Relaxed structures: SnGe3

The amount of Sb in SnGe3 was varied, by putting it in place of one Sn atom in cells of 36 and 16 atoms. In each cell the atoms and the lattice relaxed.

SnGe3 (P3m1), relaxed in LAK (VASP):
{"group": "P3m1", "cell": {"a": 4.251, "c": 7.033}, "sites": [["Ge", "1b", "1/3", "2/3", 0.0503], ["Ge", "1c", "2/3", "1/3", 0.5768], ["Ge", "1c", "2/3", "1/3", 0.9357], ["Sn", "1b", "1/3", "2/3", 0.4372]]}

Sb substituting for Sn in SnGe3 (P3m1), 11.1% Sb, relaxed in r2SCAN (our DFT code):
{"group": "R3m", "cell": {"a": 12.505, "c": 20.666}, "sites": [["Ge", "3a", 0, 0, 0.097], ["Ge", "3a", 0, 0, 0.4278], ["Ge", "3a", 0, 0, 0.7612], ["Ge", "9b", 0.1075, 0.5537, 0.5851], ["Ge", "9b", 0.109, 0.5545, 0.7981], ["Ge", "9b", 0.1107, 0.2213, 0.7985], ["Ge", "9b", 0.1107, 0.2214, 0.2513], ["Ge", "9b", 0.1107, 0.2215, 0.5848], ["Ge", "9b", 0.1108, 0.2217, 0.4653], ["Ge", "18c", 0.0009, 0.3336, 0.4283], ["Sb", "3a", 0, 0, 0.9655], ["Sn", "3a", 0, 0, 0.2991], ["Sn", "3a", 0, 0, 0.6324], ["Sn", "18c", 0.0022, 0.3352, 0.2996]]}

Sb substituting for Sn in SnGe3 (P3m1), 11.1% Sb, relaxed in PBEsol (our DFT code):
{"group": "R3m", "cell": {"a": 12.482, "c": 20.62}, "sites": [["Ge", "3a", 0, 0, 0.097], ["Ge", "3a", 0, 0, 0.4278], ["Ge", "3a", 0, 0, 0.7613], ["Ge", "9b", 0.1072, 0.5536, 0.5853], ["Ge", "9b", 0.109, 0.5545, 0.7978], ["Ge", "9b", 0.1106, 0.2212, 0.2511], ["Ge", "9b", 0.1106, 0.2213, 0.7984], ["Ge", "9b", 0.1107, 0.2214, 0.5846], ["Ge", "9b", 0.1108, 0.2217, 0.4651], ["Ge", "18c", 0.001, 0.3337, 0.4285], ["Sb", "3a", 0, 0, 0.9657], ["Sn", "3a", 0, 0, 0.2992], ["Sn", "3a", 0, 0, 0.6326], ["Sn", "18c", 0.0024, 0.3353, 0.2998]]}

Sb substituting for Sn in SnGe3 (P3m1), 11.1% Sb, relaxed in PBE (CP2K):
{"group": "R3m", "cell": {"a": 12.714, "c": 21.004}, "sites": [["Ge", "3a", 0, 0, 0.0972], ["Ge", "3a", 0, 0, 0.4278], ["Ge", "3a", 0, 0, 0.761], ["Ge", "9b", 0.1071, 0.5536, 0.5853], ["Ge", "9b", 0.1088, 0.5544, 0.7982], ["Ge", "9b", 0.1106, 0.2211, 0.7985], ["Ge", "9b", 0.1106, 0.2212, 0.2515], ["Ge", "9b", 0.1107, 0.2215, 0.5848], ["Ge", "9b", 0.1109, 0.2217, 0.4653], ["Ge", "18c", 0.001, 0.3336, 0.4283], ["Sb", "3a", 0, 0, 0.9656], ["Sn", "3a", 0, 0, 0.299], ["Sn", "3a", 0, 0, 0.6321], ["Sn", "18c", 0.0023, 0.3354, 0.2995]]}

Sb substituting for Sn in SnGe3 (P3m1), 25% Sb, relaxed in r2SCAN (our DFT code):
16
Lattice="-4.1814 -0.0012 6.8764 4.1814 -0.0012 6.8764 -4.1814 7.2499 -0.0013" pbc="T T T"
Ge 0 2.364 2.911
Ge -2.143 6.067 2.885
Sn -2.125 1.222 3.902
Sn -4.181 4.797 3.907
Ge -2.101 1.209 6.556
Ge 2.101 1.209 6.556
Ge -4.181 4.825 6.564
Ge 0 4.831 6.576
Ge -4.181 2.416 7.313
Ge 0 2.399 7.268
Ge -6.263 6.048 7.281
Ge -2.1 6.048 7.281
Ge 0 2.419 9.742
Ge -2.039 6.066 9.761
Sb -4.181 4.837 10.73
Sn -2.056 1.221 10.778

Sb substituting for Sn in SnGe3 (P3m1), 25% Sb, relaxed in PBEsol (our DFT code):
16
Lattice="-4.173 -0.0006 6.8547 4.173 -0.0006 6.8547 -4.173 7.2347 -0.0007" pbc="T T T"
Ge 0 2.353 2.916
Ge -2.146 6.056 2.877
Sn -2.131 1.222 3.893
Sn -4.173 4.781 3.905
Ge -2.103 1.207 6.54
Ge 2.103 1.207 6.54
Ge 0 4.825 6.549
Ge -4.173 4.812 6.554
Ge 0 2.396 7.224
Ge -4.173 2.411 7.299
Ge -6.252 6.035 7.254
Ge -2.094 6.035 7.254
Ge 0 2.419 9.695
Ge -2.027 6.056 9.732
Sn -2.042 1.221 10.748
Sb -4.173 4.831 10.691

Sb substituting for Sn in SnGe3 (P3m1), 25% Sb, relaxed in LAK (VASP):
16
Lattice="-4.2737 -0.002 7.0368 4.2737 -0.002 7.0368 -4.2737 7.409 -0.0021" pbc="T T T"
Ge 0 2.421 2.97
Ge -2.181 6.198 2.955
Sn -2.165 1.249 3.988
Sn -4.274 4.906 3.985
Ge -2.141 1.236 6.706
Ge 2.141 1.236 6.706
Ge -4.274 4.933 6.705
Ge 0 4.933 6.731
Ge -4.274 2.47 7.476
Ge 0 2.45 7.457
Ge -6.398 6.181 7.454
Ge -2.149 6.181 7.454
Ge 0 2.466 9.987
Ge -2.093 6.196 9.992
Sn -2.109 1.247 11.025
Sb -4.274 4.937 10.983

Sb substituting for Sn in SnGe3 (P3m1), 25% Sb, relaxed in PBE (CP2K):
16
Lattice="-4.2525 -0.0011 6.9898 4.2525 -0.0011 6.9898 -4.2525 7.3713 -0.0011" pbc="T T T"
Ge -2.18 6.17 2.934
Ge 0 2.4 2.962
Sn -2.165 1.245 3.965
Sn -4.252 4.874 3.967
Ge -2.137 1.23 6.667
Ge 2.137 1.23 6.667
Ge -4.252 4.904 6.67
Ge 0 4.912 6.69
Ge 0 2.438 7.385
Ge -4.252 2.458 7.434
Ge -6.366 6.15 7.399
Ge -2.139 6.15 7.399
Ge 0 2.46 9.901
Ge -2.072 6.169 9.923
Sb -4.252 4.918 10.909
Sn -2.088 1.244 10.955
